Relaxed structures: GaS

A uniaxial stress strained GaS along [11-20]. Positive strain is tensile. The atoms and the rest of the lattice relaxed, so that the only stress is the imposed one.

GaS (P63/mmc), relaxed in optB88-vdW (SIESTA):
{"group": "P6_3/mmc", "cell": {"a": 3.652, "c": 15.381}, "sites": [["Ga", "4e", 0, 0, 0.1697], ["S", "4f", "1/3", "2/3", 0.0976]]}

GaS (P63/mmc), +1% uniaxial strain along [11-20], relaxed in r2SCAN+D3(BJ) (our DFT code):
{"group": "Cmcm", "cell": {"a": 3.615, "b": 6.184, "c": 15.467}, "sites": [["Ga", "8f", 0, 0.003, 0.1713], ["S", "8f", 0, 0.3316, 0.6026]]}

GaS (P63/mmc), +1% uniaxial strain along [11-20], relaxed in rVV10 (our DFT code):
{"group": "Cmcm", "cell": {"a": 3.691, "b": 6.315, "c": 15.365}, "sites": [["Ga", "8f", 0, 0.0017, 0.1693], ["S", "8f", 0, 0.3327, 0.5992]]}

GaS (P63/mmc), +1% uniaxial strain along [11-20], relaxed in HSE06+D3 (VASP):
{"group": "Cmcm", "cell": {"a": 3.62, "b": 6.194, "c": 15.782}, "sites": [["Ga", "8f", 0, 0.0019, 0.1722], ["S", "8f", 0, 0.3326, 0.6052]]}

GaS (P63/mmc), +1% uniaxial strain along [11-20], relaxed in optB88-vdW (SIESTA):
{"group": "Cmcm", "cell": {"a": 3.689, "b": 6.312, "c": 15.34}, "sites": [["Ga", "8f", 0, 0.0016, 0.1695], ["S", "8f", 0, 0.3328, 0.5976]]}

GaS (P63/mmc), +2% uniaxial strain along [11-20], relaxed in r2SCAN+D3(BJ) (our DFT code):
{"group": "Cmcm", "cell": {"a": 3.651, "b": 6.168, "c": 15.425}, "sites": [["Ga", "8f", 0, 0.0069, 0.171], ["S", "8f", 0, 0.3289, 0.6027]]}

GaS (P63/mmc), +2% uniaxial strain along [11-20], relaxed in rVV10 (our DFT code):
{"group": "Cmcm", "cell": {"a": 3.728, "b": 6.3, "c": 15.323}, "sites": [["Ga", "8f", 0, 0.0045, 0.1691], ["S", "8f", 0, 0.3311, 0.5991]]}

GaS (P63/mmc), +2% uniaxial strain along [11-20], relaxed in HSE06+D3 (VASP):
{"group": "Cmcm", "cell": {"a": 3.655, "b": 6.176, "c": 15.722}, "sites": [["Ga", "8f", 0, 0.0089, 0.1719], ["S", "8f", 0, 0.3269, 0.605]]}

GaS (P63/mmc), +2% uniaxial strain along [11-20], relaxed in optB88-vdW (SIESTA):
{"group": "Cmcm", "cell": {"a": 3.725, "b": 6.297, "c": 15.295}, "sites": [["Ga", "8f", 0, 0.0035, 0.1692], ["S", "8f", 0, 0.332, 0.5975]]}

GaS (P63/mmc), +3% uniaxial strain along [11-20], relaxed in r2SCAN+D3(BJ) (our DFT code):
{"group": "Cmcm", "cell": {"a": 3.687, "b": 6.152, "c": 15.384}, "sites": [["Ga", "8f", 0, 0.0116, 0.1708], ["S", "8f", 0, 0.3254, 0.6027]]}

GaS (P63/mmc), +3% uniaxial strain along [11-20], relaxed in rVV10 (our DFT code):
{"group": "Cmcm", "cell": {"a": 3.764, "b": 6.281, "c": 15.272}, "sites": [["Ga", "8f", 0, 0.0111, 0.1688], ["S", "8f", 0, 0.3256, 0.599]]}

GaS (P63/mmc), +3% uniaxial strain along [11-20], relaxed in LDA (GPAW):
{"group": "Cmcm", "cell": {"a": 3.667, "b": 6.117, "c": 14.946}, "sites": [["Ga", "8f", 0, 0.009, 0.1691], ["S", "8f", 0, 0.3284, 0.5975]]}

GaS (P63/mmc), +3% uniaxial strain along [11-20], relaxed in HSE06+D3 (VASP):
{"group": "Cmcm", "cell": {"a": 3.691, "b": 6.159, "c": 15.673}, "sites": [["Ga", "8f", 0, 0.0133, 0.1717], ["S", "8f", 0, 0.3236, 0.605]]}

GaS (P63/mmc), +3% uniaxial strain along [11-20], relaxed in optB88-vdW (SIESTA):
{"group": "Cmcm", "cell": {"a": 3.762, "b": 6.281, "c": 15.244}, "sites": [["Ga", "8f", 0, 0.0077, 0.1689], ["S", "8f", 0, 0.329, 0.5974]]}

GaS (P63/mmc), +3% uniaxial strain along [11-20], other dimensions held, relaxed in r2SCAN+D3(BJ) (our DFT code):
{"group": "Cmcm", "cell": {"a": 3.687, "b": 6.2, "c": 15.505}, "sites": [["Ga", "8f", 0, 0.0119, 0.1713], ["S", "8f", 0, 0.3242, 0.6039]]}

GaS (P63/mmc), +3% uniaxial strain along [11-20], other dimensions held, relaxed in rVV10 (our DFT code):
{"group": "Cmcm", "cell": {"a": 3.764, "b": 6.33, "c": 15.404}, "sites": [["Ga", "8f", 0, 0.0067, 0.1693], ["S", "8f", 0, 0.3292, 0.6004]]}

GaS (P63/mmc), +3% uniaxial strain along [11-20], other dimensions held, relaxed in HSE06+D3 (VASP):
{"group": "Cmcm", "cell": {"a": 3.691, "b": 6.207, "c": 15.799}, "sites": [["Ga", "8f", 0, 0.0192, 0.1722], ["S", "8f", 0, 0.3169, 0.6063]]}

GaS (P63/mmc), +3% uniaxial strain along [11-20], other dimensions held, relaxed in optB88-vdW (SIESTA):
{"group": "Cmcm", "cell": {"a": 3.762, "b": 6.326, "c": 15.382}, "sites": [["Ga", "8f", 0, 0.0041, 0.1695], ["S", "8f", 0, 0.3318, 0.5988]]}
